Crystal record: TiAl7 (Fm-3m)

The starting structure is a calculated one from the Alexandria database (agm002329153).

How was it computed?
Structure relaxed by r2SCAN in our DFT code. Relaxed separately: the hybrid HSE06 (our DFT code), PBEsol (our DFT code) and the machine-learned potential PET-OMat-S.

Computing times, on virtual CPUs of a shared AMD EPYC server
Method | k-points | One run
r2SCAN (our DFT code) | 8×8×8 | 17 s on 1 CPU
r2SCAN (VASP) | 8×8×8 | not given
PBEsol (our DFT code) | 8×8×8 | 11 s on 1 CPU
r2SCAN (our DFT code, second run) | 8×8×8 | 8.4 s on 1 CPU
OFR2 (VASP) | 8×8×8 | not given
HSE06 (our DFT code) | 7×7×7 | 21 s on 4 CPUs
PET-OMat-S | n/a | under 1 s on 1 CPU
PBEsol+DMFT (w2dynamics) | 8×8×8 | not given
One run is the wall time to compute the 8-atom cell from scratch, at fixed geometry with those k-points, plus any analysis of its bands, orbitals and charges, which differs between methods. DMFT's k-points and times are for primitive cells, which can have fewer atoms, and one run covers its bands and all the iterations of its loop.

HSE06 tends to make a metal's bands too wide and its moments too large, so a GGA is often nearer to measurement. The density of states is a broadened average over interpolated bands, and can be 20% or more from the value at the Fermi level itself. The k-mesh alone can make changes of about 3% in the density of states, so its trend here is hardly resolved.

Where are the atoms?
The crystal is cubic (Fm-3m). Its primitive cell in fractional coordinates:
a, b, c = 5.642, 5.642, 5.642 Å; α, β, γ = 60°, 60°, 60°
Al 0.5 0.5 0.5
Al 0.5 0 0
Al 0.5 0 0.5
Al 0 0.5 0.5
Al 0 0.5 0
Al 0.5 0.5 0
Al 0 0 0.5
Ti 0 0 0

What does the calculation predict?
Property | r2SCAN | HSE06 | PBEsol | PET-OMat-S
Formation energy (eV/atom) | −0.154 | −0.139 | −0.147 | −0.163
Volume per atom (Å³) | 15.87 | 16.02 | 15.94 | 16.24
Bulk modulus (GPa) | n/a | 98 | 95 | 92
Density of states at E_F (states/eV per atom) | 0.60 | 0.54 | 0.65 | n/a
Shear modulus (GPa) | n/a | n/a | 37 | 41
Debye temperature from elasticity (K) | n/a | n/a | 459 | 483
Highest phonon at Γ (cm⁻¹) | n/a | 348 | 341 | 323

It has no band gap in r2SCAN, and the states at the Fermi level are mainly Al p and Ti d. It has none in HSE06 either. Dynamical mean-field theory (PBEsol+DMFT in w2dynamics; U = 3.7 eV and J = 0.57 eV on Ti d) describes the paramagnet at 600 K. Such results depend on U and J. The paramagnet is a Fermi liquid. It has a mass enhancement of 1.1 and no large unscreened d moment.

What is known of its stability?
At 0 K, PBEsol finds no imaginary vibration at the zone centre.